Relaxed structures from a DFT study of interstitial Pt in Ga2O3 (C2/m)

They can include metastable forms and reference structures, such as a clean host or a free molecule. Learned potentials proposed many of the starting structures, and made any amorphous part.

A periodic cell (Ga32O48Pt, charge +3, net moment 1 μB), relaxed in DD-RSH-CAM:
81
Lattice="7.5168 1.5199 -5.6385 -6.1282 7.5993 -0.0024 4.7396 7.5993 5.6432" pbc="T T T"
O 3.458 6.091 -5.305
Ga 5.274 3.024 -4.781
Ga 5.278 6.2 -4.749
O 1.047 7.484 -4.393
O 7.25 3.032 -4.215
Ga 2.136 6.077 -3.994
Pt 3.102 10.67 -3.806
O 5.245 4.545 -3.452
O 5.012 7.622 -3.489
O 5.285 1.502 -3.445
Ga 7.169 4.735 -3.362
Ga 1.104 8.935 -3.382
O 2.484 11.973 -2.29
O 2.645 3.069 -2.237
O 2.557 6.068 -2.211
O 8.628 7.54 -2.219
O 2.41 9.119 -2.135
Ga -0.672 6.09 -1.751
Ga 5.463 7.565 -1.723
Ga 5.295 4.525 -1.576
O 6.487 5.962 -1.589
Ga -0.759 9.122 -1.563
Ga 5.501 10.624 -1.555
O 0.333 7.636 -1.534
O 0.295 4.585 -1.417
O 6.44 9.077 -1.392
O 0.265 10.65 -1.425
O 6.448 12.157 -1.363
Ga 2.222 1.577 -1.064
Ga 8.336 9.091 -1.098
Ga 2.164 4.551 -1.025
Ga 8.362 6.086 -0.99
Ga 2.273 7.534 -0.979
Ga 2.168 10.594 -0.863
O -2.051 6.136 -0.464
O 4.146 7.586 -0.397
O 10.224 9.106 -0.396
O 4.094 10.625 -0.357
O 4.086 13.627 -0.441
O 4.069 4.632 -0.321
O -1.967 9.15 -0.293
O 2.183 3.038 0.282
O 8.184 7.59 0.348
O 2.046 12.159 0.316
O 2.065 6.102 0.358
O -3.96 7.845 0.419
O 2.068 9.101 0.405
O 8.184 10.622 0.378
Ga 3.905 15.074 0.917
Ga -2.111 7.573 0.965
Ga -2.135 10.739 1.003
Ga 3.968 6.114 1.076
Ga 3.976 9.116 1.077
Ga 3.984 12.119 1.052
O -0.351 4.645 1.227
O 5.897 6.092 1.287
O -0.246 7.596 1.324
O -0.245 10.646 1.333
O 5.871 9.136 1.353
O 5.874 12.165 1.352
Ga 0.73 6.061 1.632
Ga 0.718 12.173 1.641
Ga 6.827 7.617 1.653
Ga 0.708 9.115 1.674
Ga 6.834 10.652 1.668
O 3.567 13.644 2.143
O 3.682 4.59 2.204
O 3.664 7.608 2.211
O 3.625 10.637 2.2
O -2.495 9.157 2.257
O 1.123 9.105 3.442
O 1.144 12.156 3.408
O 1.163 15.239 3.424
Ga 4.109 7.62 3.991
Ga 4.072 10.653 3.976
Ga -2.023 12.168 3.966
O 5.052 9.15 4.279
O -1.053 13.694 4.262
Ga 0.824 13.686 4.495
Ga 0.82 10.644 4.551
O 2.696 10.634 5.248

A periodic cell (Ga32O48Pt, charge +2), relaxed in DD-RSH-CAM:
81
Lattice="7.5168 1.5199 -5.6385 -6.1282 7.5993 -0.0024 4.7396 7.5993 5.6432" pbc="T T T"
O 3.409 6.117 -5.272
Ga 5.242 3.019 -4.615
Ga 5.237 6.094 -4.624
O 7.117 3.041 -4.397
O 1.134 7.646 -4.219
Ga 2.065 9.201 -4.077
Ga 2.09 6.104 -3.951
O 4.967 1.489 -3.478
O 4.973 4.567 -3.462
O 4.95 7.616 -3.476
Pt 3.763 11.443 -2.858
O 2.767 9.72 -2.424
O 2.562 3.014 -2.252
O 8.262 4.708 -2.267
O 2.493 6.07 -2.152
O 8.657 7.585 -2.189
Ga 5.436 4.569 -1.707
Ga -0.71 6.063 -1.692
Ga 5.389 7.6 -1.721
Ga -0.735 9.086 -1.725
Ga 5.445 13.598 -1.6
O 0.25 4.538 -1.41
O 0.307 7.6 -1.427
O 0.208 10.607 -1.381
Ga 5.613 10.58 -1.441
O 6.331 6.104 -1.319
O 6.462 9.021 -1.324
O 6.498 12.141 -1.28
Ga 2.139 1.513 -1.098
Ga 2.15 4.48 -1.102
Ga 8.257 6.143 -0.992
Ga 8.363 9.096 -1.043
Ga 2.097 7.435 -0.86
Ga 2.033 10.646 -0.896
O -2.063 6.114 -0.421
O 4.022 7.619 -0.443
O -2.043 9.134 -0.401
O 10.203 9.064 -0.394
O 4.069 13.642 -0.362
O 4.107 4.562 -0.336
O 4.146 10.613 -0.249
O 1.921 3.045 0.195
O -4.081 7.639 0.322
O 2.005 9.078 0.286
O 8.163 10.608 0.346
O 2.032 12.142 0.345
O 2.07 6.014 0.435
O 8.155 7.553 0.384
Ga -1.992 10.614 0.841
Ga 3.988 6.173 0.868
Ga -2.152 7.53 0.953
Ga 3.941 15.18 1.026
Ga 3.942 9.153 1.056
Ga 3.96 12.151 1.056
O -0.387 4.653 1.275
O -0.227 7.561 1.28
O -0.182 10.652 1.325
Ga 0.459 3.093 1.387
O 5.797 6.049 1.397
O 5.836 9.118 1.359
O 5.861 12.174 1.4
Ga 6.828 10.639 1.641
Ga 0.691 6.056 1.702
Ga 6.799 7.596 1.654
Ga 0.689 9.084 1.669
Ga 0.737 12.179 1.683
O 3.603 7.569 2.129
O -2.13 9.007 2.192
O 3.529 10.637 2.2
O 3.617 13.674 2.18
O -2.718 11.636 2.339
O 1.132 9.093 3.428
O 1.139 12.175 3.445
O 1.094 15.19 3.42
Ga 4.006 7.559 3.926
Ga 3.999 10.617 3.954
O 4.973 9.088 4.199
O -1.146 13.632 4.212
Ga 0.856 10.64 4.577
Ga 0.776 13.688 4.578
O 2.67 10.647 5.259

A periodic cell (Ga32O48Pt, charge +1, net moment 1 μB), relaxed in DD-RSH-CAM:
81
Lattice="7.5168 1.5199 -5.6385 -6.1282 7.5993 -0.0024 4.7396 7.5993 5.6432" pbc="T T T"
O 3.437 6.112 -5.269
Ga 5.269 3.027 -4.615
Ga 5.276 6.111 -4.607
O 7.159 3.011 -4.346
O 1.108 7.615 -4.285
Ga 2.08 6.095 -3.988
Ga 2.073 9.141 -3.994
O 4.972 1.505 -3.472
O 5.028 4.574 -3.466
O 4.991 7.626 -3.446
Pt 3.772 11.417 -2.835
O 2.558 3.053 -2.224
O 8.215 4.644 -2.212
O 2.52 6.104 -2.211
O 8.655 7.588 -2.211
O 2.493 9.205 -2.193
Ga 5.47 4.583 -1.702
Ga -0.691 6.078 -1.685
Ga 5.391 7.617 -1.669
Ga -0.727 9.093 -1.711
O 0.282 4.562 -1.402
O 0.289 7.604 -1.412
Ga 5.634 10.622 -1.436
O 6.357 6.123 -1.316
O 6.468 9.053 -1.301
O 0.204 10.613 -1.348
O 6.487 12.203 -1.305
Ga 2.181 1.544 -1.063
Ga 2.197 4.574 -1.085
Ga 8.265 6.142 -0.997
Ga 2.184 7.602 -1.03
Ga 8.369 9.103 -1.049
Ga 2.042 10.61 -0.886
O 4.11 4.578 -0.399
O -2.048 6.11 -0.4
O 4.059 7.625 -0.372
O -2.042 9.141 -0.385
O 10.208 9.104 -0.388
O 4.069 13.658 -0.405
O 4.128 10.613 -0.279
O 1.995 3.081 0.259
O 2.071 6.068 0.355
O -4.067 7.64 0.387
O 8.176 7.586 0.381
O 2.019 9.116 0.379
O 8.165 10.644 0.361
O 2.045 12.156 0.362
Ga -2.031 10.686 0.857
Ga 3.945 6.095 1.012
Ga -2.135 7.553 0.979
Ga 3.946 12.152 1.045
Ga 3.941 15.188 1.025
Ga 3.929 9.122 1.068
O -0.34 4.639 1.287
O -0.226 7.568 1.289
O -0.197 10.684 1.32
Ga 0.494 3.07 1.422
O 5.84 6.093 1.39
O 5.845 9.136 1.385
O 5.852 12.166 1.373
Ga 0.739 6.076 1.651
Ga 6.819 7.62 1.666
Ga 0.655 9.111 1.682
Ga 6.835 10.65 1.668
Ga 0.731 12.204 1.688
O 3.642 4.488 2.175
O 3.609 7.591 2.194
O -2.064 9.048 2.193
O 3.57 10.644 2.206
O 3.619 13.674 2.178
O 1.097 9.119 3.446
O 1.119 15.221 3.444
O 1.155 12.19 3.452
Ga 4.049 7.601 3.971
Ga 4.034 10.646 3.957
Ga -2.069 12.152 3.976
O 5.015 9.129 4.254
O -1.106 13.68 4.264
Ga 0.859 10.667 4.596
Ga 0.799 13.706 4.597
O 2.702 10.651 5.263

A periodic cell (Ga32O48Pt), relaxed in DD-RSH-CAM:
81
Lattice="7.5168 1.5199 -5.6385 -6.1282 7.5993 -0.0024 4.7396 7.5993 5.6432" pbc="T T T"
O 3.435 6.103 -5.267
Ga 5.278 3.024 -4.612
Ga 5.283 6.092 -4.6
O 7.168 3.008 -4.336
O 1.111 7.632 -4.292
Ga 2.068 6.105 -3.999
Ga 2.103 9.154 -3.949
O 4.973 1.506 -3.465
O 5.021 4.562 -3.465
O 4.998 7.599 -3.44
Pt 3.876 11.37 -2.917
O 2.563 3.058 -2.246
O 8.32 4.603 -2.214
O 2.5 6.1 -2.223
O 8.654 7.581 -2.214
O 2.396 9.087 -2.139
Ga 5.46 4.569 -1.698
Ga -0.726 6.074 -1.693
Ga 5.407 7.605 -1.664
Ga -0.736 9.108 -1.694
O 0.268 4.576 -1.409
O 6.386 6.1 -1.353
O 0.234 7.59 -1.399
O 0.227 10.618 -1.36
Ga 5.592 10.609 -1.426
O 6.462 9.043 -1.252
O 6.473 12.195 -1.295
Ga 2.194 1.558 -1.062
Ga 2.19 4.581 -1.107
Ga 8.365 9.102 -1.059
Ga 8.289 6.115 -1.005
Ga 2.139 7.578 -1.011
Ga 2.094 10.583 -0.928
O 4.099 4.591 -0.425
O -2.064 6.089 -0.392
O 4.068 7.623 -0.371
O 10.21 9.116 -0.395
O -2.059 9.165 -0.372
O 4.076 13.662 -0.407
O 4.11 10.598 -0.226
O 1.959 3.118 0.197
O 2.065 6.084 0.339
O -4.067 7.622 0.389
O 8.199 7.598 0.371
O 1.996 9.124 0.41
O 8.171 10.646 0.361
O 2.041 12.154 0.358
Ga -2.12 10.759 0.914
Ga 3.983 6.165 0.993
Ga -2.136 7.54 0.983
Ga 3.954 15.195 1.019
Ga 3.906 9.147 1.095
Ga 3.931 12.149 1.053
O -0.326 4.609 1.303
O 5.894 6.139 1.345
O -0.216 7.535 1.263
O -0.254 10.705 1.322
O 5.845 9.146 1.403
O 5.841 12.175 1.371
Ga 0.548 3.051 1.463
Ga 0.749 6.058 1.644
Ga 6.856 7.65 1.667
Ga 0.586 9.118 1.674
Ga 6.832 10.662 1.654
Ga 0.711 12.21 1.67
O 3.739 4.685 2.129
O 3.618 7.628 2.205
O -1.986 8.947 2.23
O 3.563 10.661 2.242
O 3.605 13.681 2.168
O 1.069 9.116 3.434
O 1.134 12.191 3.442
O 1.129 15.222 3.453
Ga -2.093 12.133 3.929
Ga 4.063 7.595 3.977
Ga 4.046 10.645 3.983
O 5.024 9.125 4.263
O -1.112 13.667 4.274
Ga 0.844 10.662 4.586
Ga 0.782 13.701 4.604
O 2.693 10.645 5.262

A periodic cell (Ga32O48Pt, charge +6, net moment 2 μB), relaxed in HSE06:
81
Lattice="7.5168 1.5199 -5.6385 -6.1282 7.5993 -0.0024 4.7396 7.5993 5.6432" pbc="T T T"
O 3.426 6.087 -5.274
Ga 5.351 3.055 -4.654
Ga 5.302 6.065 -4.567
O 7.236 3.059 -4.273
O 1.099 7.568 -4.24
Ga 2.083 6.059 -3.985
Ga 8.1 4.626 -3.929
Ga 1.991 9.107 -3.898
O 5.085 1.522 -3.487
O 5.008 4.509 -3.406
O 4.935 7.567 -3.401
Ga 3.964 1.5 -2.155
O 2.605 6.018 -2.219
O 8.646 7.651 -2.223
O 2.579 9.132 -2.168
O 2.583 12.197 -2.219
O 2.646 2.888 -2.148
Ga 5.534 7.544 -1.686
Ga 5.565 10.649 -1.726
Ga 5.37 4.563 -1.641
Ga -0.704 6.134 -1.633
O 0.313 4.594 -1.421
O 6.45 12.195 -1.407
O 6.445 6.007 -1.332
O 0.366 7.674 -1.261
O 6.414 9.096 -1.31
O 0.356 10.587 -1.165
Ga 8.362 6.113 -1.072
Ga 2.356 7.535 -1.138
Ga 2.422 10.706 -1.11
Ga 2.185 4.588 -1.009
Ga 8.307 9.099 -0.977
Ga 1.772 1.513 -0.764
O -2.064 6.135 -0.355
O 4.171 7.592 -0.351
O 10.208 9.1 -0.365
O 4.203 10.618 -0.367
O 4.065 4.51 -0.322
O -1.926 9.096 -0.315
O 4.11 13.669 -0.349
Pt 0.002 9.06 0.01
O 1.938 9.08 0.336
O 1.949 3.045 0.371
O 2.067 6.111 0.354
O -4.166 7.627 0.391
O 8.194 7.556 0.361
O 8.188 10.657 0.388
O 2.086 12.087 0.367
Ga 4.372 9.117 0.778
Ga 3.931 6.061 1.044
Ga 3.968 15.17 1.012
Ga -2.347 7.537 1.132
Ga 3.935 12.217 1.051
O -0.341 10.593 1.183
Ga -2.403 10.704 1.153
O -0.353 7.685 1.286
O -0.314 4.641 1.354
O 5.828 6.05 1.427
O 5.81 12.125 1.441
O 6.013 9.095 1.478
Ga 0.708 6.138 1.644
Ga 6.893 7.507 1.66
Ga 6.886 10.686 1.68
Ga 0.765 12.162 1.663
O 3.559 4.615 2.245
O 3.509 7.738 2.182
O -2.565 9.134 2.192
Ga 2.182 9.109 2.178
O 3.495 10.494 2.18
O 3.567 13.7 2.243
O 1.192 12.135 3.422
O 1.055 9.13 3.506
O 1.252 15.332 3.472
Ga 4.006 7.552 3.997
Ga 3.984 10.742 3.992
Ga -2.058 12.185 4.011
O 4.861 9.151 4.204
O -1.041 13.715 4.217
Ga 0.835 13.63 4.62
Ga 0.794 10.667 4.662
O 2.693 10.678 5.302

A periodic cell (Ga32O48Pt, charge +3, atomic moments summing to 1 μB), relaxed in r2SCAN:
81
Lattice="7.5168 1.5199 -5.6385 -6.1282 7.5993 -0.0024 4.7396 7.5993 5.6432" pbc="T T T"
O 3.444 6.088 -5.33
Ga 5.256 3.023 -4.766
Ga 5.268 6.19 -4.744
O 1.06 7.489 -4.421
O 7.221 3.043 -4.248
Ga 2.15 6.081 -3.992
Pt 3.107 10.663 -3.811
O 5.201 4.554 -3.458
O 4.952 7.611 -3.479
O 5.252 1.497 -3.447
Ga 7.172 4.744 -3.357
Ga 1.126 8.941 -3.383
O 2.509 11.992 -2.276
O 2.723 3.074 -2.245
O 2.623 6.064 -2.216
O 8.688 7.533 -2.221
O 2.462 9.111 -2.138
Ga -0.68 6.093 -1.753
Ga 5.449 7.555 -1.719
Ga 5.274 4.515 -1.581
O 6.491 5.958 -1.594
Ga -0.775 9.117 -1.567
O 0.353 7.634 -1.539
Ga 5.512 10.616 -1.537
O 0.31 4.586 -1.447
O 6.454 9.062 -1.398
O 0.28 10.645 -1.437
O 6.463 12.159 -1.37
Ga 2.234 1.578 -1.075
Ga 8.348 9.088 -1.105
Ga 2.173 4.553 -1.034
Ga 8.366 6.084 -0.995
Ga 2.278 7.531 -0.982
Ga 2.172 10.596 -0.86
O -2.04 6.138 -0.451
O 4.154 7.59 -0.369
O 10.227 9.099 -0.383
O 4.097 13.619 -0.423
O 4.07 4.635 -0.295
O -1.972 9.151 -0.271
O 4.098 10.625 -0.343
O 2.15 3.052 0.275
O 2.061 6.093 0.344
O 8.169 7.597 0.333
O 2.039 12.168 0.315
O -3.989 7.798 0.388
O 2.053 9.088 0.395
O 8.164 10.621 0.355
Ga 3.897 15.085 0.926
Ga -2.118 7.561 0.98
Ga -2.148 10.736 1.023
Ga 3.95 6.118 1.095
Ga 3.953 9.115 1.086
Ga 3.969 12.129 1.058
O -0.342 4.644 1.193
O 5.88 6.096 1.296
O -0.249 7.585 1.327
O -0.254 10.653 1.34
O 5.851 9.142 1.367
O 5.862 12.172 1.361
Ga 0.746 6.055 1.638
Ga 6.83 7.622 1.657
Ga 0.705 9.115 1.68
Ga 6.835 10.656 1.674
Ga 0.725 12.179 1.654
O 3.509 13.656 2.149
O 3.608 4.588 2.219
O 3.59 7.612 2.225
O 3.557 10.642 2.202
O -2.451 9.144 2.268
O 1.184 9.104 3.439
O 1.208 12.164 3.41
O 1.231 15.248 3.416
Ga 4.099 7.626 3.992
Ga 4.059 10.656 3.969
Ga -2.026 12.169 3.968
O -1.04 13.701 4.238
O 5.067 9.156 4.263
Ga 0.834 10.644 4.544
Ga 0.834 13.697 4.499
O 2.703 10.635 5.26

A periodic cell (Ga32O48Pt, charge +3, atomic moments summing to 1 μB), relaxed in r2SCAN:
81
Lattice="7.5168 1.5199 -5.6385 -6.1282 7.5993 -0.0024 4.7396 7.5993 5.6432" pbc="T T T"
O 3.425 6.097 -5.248
Ga 5.351 3.051 -4.567
Ga 5.356 6.057 -4.567
O 1.103 7.609 -4.359
O 7.241 3.063 -4.265
Ga 2.081 9.127 -4.005
Ga 8.229 4.572 -3.941
Ga 2.094 6.11 -3.943
O 4.95 7.595 -3.479
O 4.94 1.546 -3.432
O 4.953 4.56 -3.43
O 2.675 9.16 -2.278
O 2.564 3.041 -2.204
O 2.589 6.108 -2.199
O 8.752 7.628 -2.216
O 2.699 12.177 -2.189
Ga 5.463 4.57 -1.666
Ga -0.665 6.094 -1.668
Ga 5.503 7.628 -1.746
Ga -0.661 9.136 -1.664
O 6.539 9.231 -1.607
Ga 5.304 10.669 -1.584
Ga 5.264 13.668 -1.566
O 0.337 7.615 -1.463
O 0.323 4.57 -1.38
O 6.472 6.095 -1.432
O 0.326 10.654 -1.386
O 6.383 12.179 -1.432
Ga 2.212 1.506 -1.101
Ga 2.214 4.582 -1.088
Ga 8.315 6.091 -1.052
Ga 2.219 7.651 -1.086
Ga 2.225 10.617 -1.077
Ga 8.422 9.081 -0.965
O 4.174 7.616 -0.451
O 4.104 4.554 -0.382
O -2.035 6.025 -0.403
O -2.037 9.103 -0.387
O 10.265 9.142 -0.373
O 4.155 10.645 -0.257
O 4.015 13.694 -0.295
O 2.169 9.121 0.245
O 2.076 6.073 0.324
O -4.092 7.598 0.322
O 8.181 7.604 0.336
O 8.17 10.62 0.335
O 2.035 3.032 0.37
O 2.128 11.978 0.405
Ga 3.912 6.176 0.894
Ga -2.232 7.49 0.91
Ga -2.251 10.636 0.867
Ga 4.011 9.044 0.958
Ga 3.99 12.215 1.053
Ga 3.924 15.226 1.112
O 5.816 6.132 1.217
O -0.317 7.509 1.194
O 5.895 9.104 1.301
O 5.876 12.171 1.35
O -0.255 4.571 1.38
O -0.3 10.614 1.415
Ga 0.765 6.094 1.636
Ga 6.869 7.568 1.655
Ga 6.845 10.633 1.673
Pt 1.697 10.603 1.834
O 3.828 4.559 2.194
O 3.582 7.602 2.155
O -2.303 9.109 2.183
O 3.581 13.684 2.215
Ga -0.322 8.907 2.304
O 3.65 10.615 2.265
Ga -0.315 12.31 2.301
O 1.144 9.27 3.382
O 1.165 15.159 3.428
O 1.059 12.129 3.499
Ga 4.051 7.582 3.92
Ga 4.109 10.63 4.106
O -1.085 13.599 4.104
O 5.059 9.083 4.252
Ga 0.827 13.693 4.649
Ga 0.765 10.665 4.79
O 2.701 10.64 5.305

A periodic cell (Ga32O48Pt, charge +3, atomic moments summing to 1 μB), relaxed in r2SCAN:
81
Lattice="7.5168 1.5199 -5.6385 -6.1282 7.5993 -0.0024 4.7396 7.5993 5.6432" pbc="T T T"
O 3.427 6.097 -5.252
Ga 5.303 3.014 -4.555
Ga 5.304 6.094 -4.536
O 7.193 3.031 -4.259
O 1.051 7.583 -4.178
Ga 2.049 6.063 -3.974
Ga 2.051 9.105 -3.975
O 4.927 1.489 -3.442
O 4.952 4.556 -3.437
O 4.965 7.64 -3.423
Ga 6.445 10.494 -2.296
O 2.477 12.18 -2.263
O 2.564 3.039 -2.208
O 2.577 6.053 -2.204
O 8.673 7.595 -2.151
O 2.545 9.111 -2.215
Pt 4.43 12.196 -1.832
Ga 5.408 4.566 -1.67
Ga -0.706 9.087 -1.7
Ga -0.691 6.069 -1.634
Ga 5.391 7.634 -1.647
O 0.277 4.535 -1.373
O 0.25 10.627 -1.35
O 6.428 12.188 -1.41
O 6.359 6.094 -1.297
O 0.284 7.589 -1.281
O 6.443 9.071 -1.211
Ga 2.16 1.539 -1.075
Ga 2.166 4.549 -1.067
Ga 2.202 7.571 -1.109
Ga 2.136 10.579 -1.054
Ga 8.242 6.151 -0.955
Ga 8.345 9.023 -0.89
O -2.037 9.101 -0.394
O 3.999 10.82 -0.403
O 4.085 4.578 -0.33
O -2.035 6.081 -0.322
O 4.075 7.595 -0.33
O 10.181 9.124 -0.321
O 3.957 13.674 -0.244
O 2.037 3.036 0.338
O 2.114 9.103 0.297
O 1.971 12.151 0.258
O 1.992 6.056 0.379
O -4.092 7.654 0.401
O 8.153 10.644 0.384
O 8.082 7.581 0.453
Ga -2.158 10.611 0.851
Ga 3.836 6.118 0.972
Ga -2.215 7.586 0.994
Ga 3.943 9.107 1.058
Ga 3.902 12.18 1.081
Ga 3.908 15.142 1.085
O -0.32 4.597 1.392
O 5.787 9.105 1.438
O -0.256 10.621 1.433
O 5.803 12.145 1.387
Ga 0.631 3.051 1.539
O -0.303 7.681 1.539
O 5.718 5.972 1.612
Ga 0.864 9.134 1.567
Ga 0.823 12.133 1.585
Ga 0.687 6.098 1.722
Ga 6.795 10.631 1.671
Ga 6.759 7.574 1.755
O -2.447 9.149 2.143
O 3.504 7.571 2.222
O 3.43 10.62 2.192
O 3.595 4.409 2.26
O 3.455 13.637 2.282
Ga -1.065 12.371 3.334
O 0.913 9.123 3.449
O 0.916 12.171 3.457
O 1.182 15.201 3.484
Ga 4.028 10.624 3.945
Ga 3.976 7.583 4.009
O 4.995 9.106 4.263
O -1.07 13.768 4.446
Ga 0.844 13.788 4.733
Ga 0.865 10.647 4.775
O 2.706 10.648 5.273
